WRuIr2 (I-4m2)

This crystal was built from WRuNi2 (I-4m2) by replacing Ni by Ir.

Method
We optimised the atoms and lattice with plane-wave r2SCAN in our DFT code, keeping the symmetry. We then ran PBEsol+SOC (VASP) on the result. For comparison we relaxed it with the hybrid HSE06 (our DFT code) and PBEsol (our DFT code).

Computing times, on virtual CPUs of a shared AMD EPYC server
Method | k-points | One run
r2SCAN (our DFT code) | 13×13×13 | 72 s on 1 CPU
r2SCAN (VASP) | 13×13×13 | not given
PBEsol (our DFT code) | 13×13×13 | 48 s on 1 CPU
PBEsol+SOC (VASP) | 13×13×13 | not given
TASK (VASP) | 13×13×13 | not given
revTPSS (VASP) | 13×13×13 | not given
HSE06 (our DFT code) | 11×11×11 | 44 s on 8 CPUs
HSE12s (our DFT code) | 11×11×11 | 51 s on 8 CPUs
RPA@r2SCAN (VASP) | n/a | not given
One run is the wall time to compute the 4-atom cell from scratch, at fixed geometry with those k-points, plus any analysis of its bands, orbitals and charges, which differs between methods. The RPA's time for a cell covers about twenty starts of its program, on the primitive cell and several k-meshes, which count as one run.

The Fermi velocity is from interpolated bands, which at times puts it 10 to 20% too low. HSE06 tends to make a metal's bands too wide and its moments too large, so a GGA is often nearer to measurement. The density of states is a broadened average over interpolated bands, and can be 20% or more from the value at the Fermi level itself.

Structure
data_WRuIr2
_symmetry_space_group_name_H-M 'I-4m2'
_symmetry_Int_Tables_number 119
_cell_length_a 3.877
_cell_length_b 3.877
_cell_length_c 7.65
_cell_angle_alpha 90
_cell_angle_beta 90
_cell_angle_gamma 90
loop_
_atom_site_label
_atom_site_fract_x
_atom_site_fract_y
_atom_site_fract_z
Ir1 0 0 0.5
Ir2 0.5 0 0.25
Ru1 0 0.5 0.25
W1 0 0 0

Stability
At 0 K, r2SCAN finds no imaginary vibration at the zone centre. The RPA's numerical error is about 5 meV per atom in a crystal with a clear gap and 15 in one without, or at times three times that, so it doesn't resolve smaller differences. In RPA@r2SCAN (VASP), at the r2SCAN geometry, this crystal's formation energy from the elements is −0.200 eV/atom.

Properties
Formation energy (eV/atom): r2SCAN gives −0.194, HSE06 gives −0.229, PBEsol gives −0.196
Volume per atom (Å³): r2SCAN gives 14.37, HSE06 gives 14.17, PBEsol gives 14.21
Bulk modulus (GPa): PBEsol gives 368
Density of states at E_F (states/eV per atom): r2SCAN gives 0.68, HSE06 gives 0.50, PBEsol gives 0.73, PBEsol+SOC gives 0.75
Shear modulus (GPa): PBEsol gives 218
Debye temperature from elasticity (K): PBEsol gives 455
Highest phonon at Γ (cm⁻¹): r2SCAN gives 179, HSE06 gives 187, PBEsol gives 184
Mean Fermi velocity (10⁵ m/s): r2SCAN gives 4.9, HSE06 gives 5.6, PBEsol gives 4.8

It has no band gap in r2SCAN, and the states at the Fermi level are mainly Ir d and Ru d. It has none in HSE06 or HSE12s either.